Relaxed structures: CoSi2

In CoSi2, one Si atom in 16 was replaced by Mg, Cr or Pt. All runs used one cell of 24 atoms, in which the atoms and the lattice relaxed.

Mg substituting for Si in CoSi2 (Fm-3m), 1 in 16, relaxed in r2SCAN (our DFT code):
{"group": "F-43m", "cell": {"a": 10.708}, "sites": [["Co", "16e", 0.1252, 0.1252, 0.6252], ["Co", "16e", 0.1302, 0.1302, 0.1302], ["Mg", "4a", 0, 0, 0], ["Si", "4b", 0, 0, 0.5], ["Si", "4c", 0.25, 0.25, 0.25], ["Si", "4d", 0.25, 0.25, 0.75], ["Si", "24f", 0, 0, 0.2525], ["Si", "24g", 0.0018, 0.25, 0.75]]}

Mg substituting for Si in CoSi2 (Fm-3m), 1 in 16, relaxed in PBEsol (our DFT code):
{"group": "F-43m", "cell": {"a": 10.7}, "sites": [["Co", "16e", 0.1252, 0.1252, 0.6252], ["Co", "16e", 0.1303, 0.1303, 0.1303], ["Mg", "4a", 0, 0, 0], ["Si", "4b", 0, 0, 0.5], ["Si", "4c", 0.25, 0.25, 0.25], ["Si", "4d", 0.25, 0.25, 0.75], ["Si", "24f", 0, 0, 0.2522], ["Si", "24g", 0.0017, 0.25, 0.75]]}

Mg substituting for Si in CoSi2 (Fm-3m), 1 in 16, relaxed in BEEF-vdW (VASP):
{"group": "F-43m", "cell": {"a": 10.798}, "sites": [["Co", "16e", 0.1252, 0.1252, 0.6252], ["Co", "16e", 0.1302, 0.1302, 0.1302], ["Mg", "4a", 0, 0, 0], ["Si", "4b", 0, 0, 0.5], ["Si", "4c", 0.25, 0.25, 0.25], ["Si", "4d", 0.25, 0.25, 0.75], ["Si", "24f", 0, 0, 0.2523], ["Si", "24g", 0.0018, 0.25, 0.75]]}

Mg substituting for Si in CoSi2 (Fm-3m), 1 in 16, relaxed in HSE06 (our DFT code):
{"group": "F-43m", "cell": {"a": 10.672}, "sites": [["Co", "16e", 0.1253, 0.1253, 0.6253], ["Co", "16e", 0.1305, 0.1305, 0.1305], ["Mg", "4a", 0, 0, 0], ["Si", "4b", 0, 0, 0.5], ["Si", "4c", 0.25, 0.25, 0.25], ["Si", "4d", 0.25, 0.25, 0.75], ["Si", "24f", 0, 0, 0.253], ["Si", "24g", 0.0019, 0.25, 0.75]]}

Mg substituting for Si in CoSi2 (Fm-3m), 1 in 16, relaxed in HSE03 (our DFT code):
{"group": "F-43m", "cell": {"a": 10.68}, "sites": [["Co", "16e", 0.1253, 0.1253, 0.6253], ["Co", "16e", 0.1304, 0.1304, 0.1304], ["Mg", "4a", 0, 0, 0], ["Si", "4b", 0, 0, 0.5], ["Si", "4c", 0.25, 0.25, 0.25], ["Si", "4d", 0.25, 0.25, 0.75], ["Si", "24f", 0, 0, 0.2529], ["Si", "24g", 0.0018, 0.25, 0.75]]}

Cr substituting for Si in CoSi2 (Fm-3m), 1 in 16, relaxed in r2SCAN (our DFT code):
{"group": "F-43m", "cell": {"a": 10.635}, "sites": [["Co", "16e", 0.1225, 0.1225, 0.1225], ["Co", "16e", 0.1247, 0.1247, 0.6247], ["Cr", "4a", 0, 0, 0], ["Si", "4b", 0, 0, 0.5], ["Si", "4c", 0.25, 0.25, 0.25], ["Si", "4d", 0.25, 0.25, 0.75], ["Si", "24f", 0, 0, 0.2499], ["Si", "24g", 0.0017, 0.25, 0.25]]}

Cr substituting for Si in CoSi2 (Fm-3m), 1 in 16, relaxed in PBEsol (our DFT code):
{"group": "F-43m", "cell": {"a": 10.627}, "sites": [["Co", "16e", 0.1227, 0.1227, 0.1227], ["Co", "16e", 0.1247, 0.1247, 0.6247], ["Cr", "4a", 0, 0, 0], ["Si", "4b", 0, 0, 0.5], ["Si", "4c", 0.25, 0.25, 0.25], ["Si", "4d", 0.25, 0.25, 0.75], ["Si", "24f", 0, 0, 0.2492], ["Si", "24g", 0.0017, 0.25, 0.25]]}

Cr substituting for Si in CoSi2 (Fm-3m), 1 in 16, relaxed in BEEF-vdW (VASP):
{"group": "F-43m", "cell": {"a": 10.724}, "sites": [["Co", "16e", 0.1229, 0.1229, 0.1229], ["Co", "16e", 0.1248, 0.1248, 0.6248], ["Cr", "4a", 0, 0, 0], ["Si", "4b", 0, 0, 0.5], ["Si", "4c", 0.25, 0.25, 0.25], ["Si", "4d", 0.25, 0.25, 0.75], ["Si", "24f", 0, 0, 0.2495], ["Si", "24g", 0.0018, 0.25, 0.25]]}

Cr substituting for Si in CoSi2 (Fm-3m), 1 in 16, relaxed in HSE06 (our DFT code):
{"group": "F-43m", "cell": {"a": 10.596}, "sites": [["Co", "16e", 0.122, 0.122, 0.122], ["Co", "16e", 0.1245, 0.1245, 0.6245], ["Cr", "4a", 0, 0, 0], ["Si", "4b", 0, 0, 0.5], ["Si", "4c", 0.25, 0.25, 0.25], ["Si", "4d", 0.25, 0.25, 0.75], ["Si", "24f", 0, 0, 0.2501], ["Si", "24g", 0.0019, 0.25, 0.25]]}

Cr substituting for Si in CoSi2 (Fm-3m), 1 in 16, relaxed in HSE03 (our DFT code):
{"group": "F-43m", "cell": {"a": 10.605}, "sites": [["Co", "16e", 0.1221, 0.1221, 0.1221], ["Co", "16e", 0.1245, 0.1245, 0.6245], ["Cr", "4a", 0, 0, 0], ["Si", "4b", 0, 0, 0.5], ["Si", "4c", 0.25, 0.25, 0.25], ["Si", "4d", 0.25, 0.25, 0.75], ["Si", "24f", 0, 0, 0.2501], ["Si", "24g", 0.0019, 0.25, 0.25]]}

Pt substituting for Si in CoSi2 (Fm-3m), 1 in 16, relaxed in r2SCAN (our DFT code):
{"group": "F-43m", "cell": {"a": 10.693}, "sites": [["Co", "16e", 0.126, 0.126, 0.626], ["Co", "16e", 0.1277, 0.1277, 0.1277], ["Pt", "4a", 0, 0, 0], ["Si", "4b", 0, 0, 0.5], ["Si", "4c", 0.25, 0.25, 0.25], ["Si", "4d", 0.25, 0.25, 0.75], ["Si", "24f", 0, 0, 0.2533], ["Si", "24g", 0.001, 0.25, 0.25]]}

Pt substituting for Si in CoSi2 (Fm-3m), 1 in 16, relaxed in PBEsol (our DFT code):
{"group": "F-43m", "cell": {"a": 10.685}, "sites": [["Co", "16e", 0.126, 0.126, 0.626], ["Co", "16e", 0.1277, 0.1277, 0.1277], ["Pt", "4a", 0, 0, 0], ["Si", "4b", 0, 0, 0.5], ["Si", "4c", 0.25, 0.25, 0.25], ["Si", "4d", 0.25, 0.25, 0.75], ["Si", "24f", 0, 0, 0.2525], ["Si", "24g", 0.0009, 0.25, 0.25]]}

Pt substituting for Si in CoSi2 (Fm-3m), 1 in 16, relaxed in BEEF-vdW (VASP):
{"group": "F-43m", "cell": {"a": 10.786}, "sites": [["Co", "16e", 0.1261, 0.1261, 0.6261], ["Co", "16e", 0.1282, 0.1282, 0.1282], ["Pt", "4a", 0, 0, 0], ["Si", "4b", 0, 0, 0.5], ["Si", "4c", 0.25, 0.25, 0.25], ["Si", "4d", 0.25, 0.25, 0.75], ["Si", "24f", 0, 0, 0.2527], ["Si", "24g", 0.0007, 0.25, 0.25]]}

Pt substituting for Si in CoSi2 (Fm-3m), 1 in 16, relaxed in HSE06 (our DFT code):
{"group": "F-43m", "cell": {"a": 10.656}, "sites": [["Co", "16e", 0.1261, 0.1261, 0.6261], ["Co", "16e", 0.1278, 0.1278, 0.1278], ["Pt", "4a", 0, 0, 0], ["Si", "4b", 0, 0, 0.5], ["Si", "4c", 0.25, 0.25, 0.25], ["Si", "4d", 0.25, 0.25, 0.75], ["Si", "24f", 0, 0, 0.2532], ["Si", "24g", 0.0009, 0.25, 0.25]]}

Pt substituting for Si in CoSi2 (Fm-3m), 1 in 16, relaxed in HSE03 (our DFT code):
{"group": "F-43m", "cell": {"a": 10.665}, "sites": [["Co", "16e", 0.1261, 0.1261, 0.6261], ["Co", "16e", 0.128, 0.128, 0.128], ["Pt", "4a", 0, 0, 0], ["Si", "4b", 0, 0, 0.5], ["Si", "4c", 0.25, 0.25, 0.25], ["Si", "4d", 0.25, 0.25, 0.75], ["Si", "24f", 0, 0, 0.2529], ["Si", "24g", 0.0009, 0.25, 0.25]]}
